Relaxed structures: Ga4Bi3Sb

In Ga4Bi3Sb, one Bi atom in 12 (site 2 of 2) was replaced by S or Ge. All runs used one cell of 32 atoms, in which the atoms and the lattice relaxed.

S substituting for Bi (site 2 of 2) in Ga4Bi3Sb (I4mm), 1 in 12, relaxed in PBE:
{"group": "Fmm2", "cell": {"a": 13.068, "b": 13.09, "c": 20.217}, "sites": [["Bi", "4a", 0, 0, 0.1567], ["Bi", "4a", 0, 0, 0.661], ["Bi", "4a", 0, 0, 0.907], ["Bi", "8b", 0.25, 0.25, 0.1583], ["Bi", "8b", 0.25, 0.25, 0.4098], ["Bi", "8c", 0, 0.2497, 0.5903], ["Bi", "8d", 0.2438, 0, 0.3396], ["Ga", "16e", 0.1231, 0.1259, 0.248], ["Ga", "16e", 0.124, 0.1229, 0.9985], ["Ga", "16e", 0.1251, 0.124, 0.5016], ["Ga", "16e", 0.1263, 0.1242, 0.7511], ["S", "4a", 0, 0, 0.4474], ["Sb", "8c", 0, 0.2497, 0.3329], ["Sb", "8d", 0.2493, 0, 0.0846]]}

Ge substituting for Bi (site 2 of 2) in Ga4Bi3Sb (I4mm), 1 in 12, relaxed in PBE:
{"group": "Fmm2", "cell": {"a": 12.735, "b": 13.329, "c": 20.239}, "sites": [["Bi", "4a", 0, 0, 0.1597], ["Bi", "4a", 0, 0, 0.6638], ["Bi", "4a", 0, 0, 0.9118], ["Bi", "8b", 0.25, 0.25, 0.1612], ["Bi", "8b", 0.25, 0.25, 0.4117], ["Bi", "8c", 0, 0.2465, 0.5892], ["Bi", "8d", 0.2413, 0, 0.3438], ["Ga", "16e", 0.1166, 0.1163, 0.4937], ["Ga", "16e", 0.1229, 0.1258, 0.2509], ["Ga", "16e", 0.1261, 0.1249, 0.0018], ["Ga", "16e", 0.1266, 0.1245, 0.7541], ["Ge", "4a", 0, 0, 0.4116], ["Sb", "8c", 0, 0.2493, 0.3367], ["Sb", "8d", 0.2464, 0, 0.5828]]}
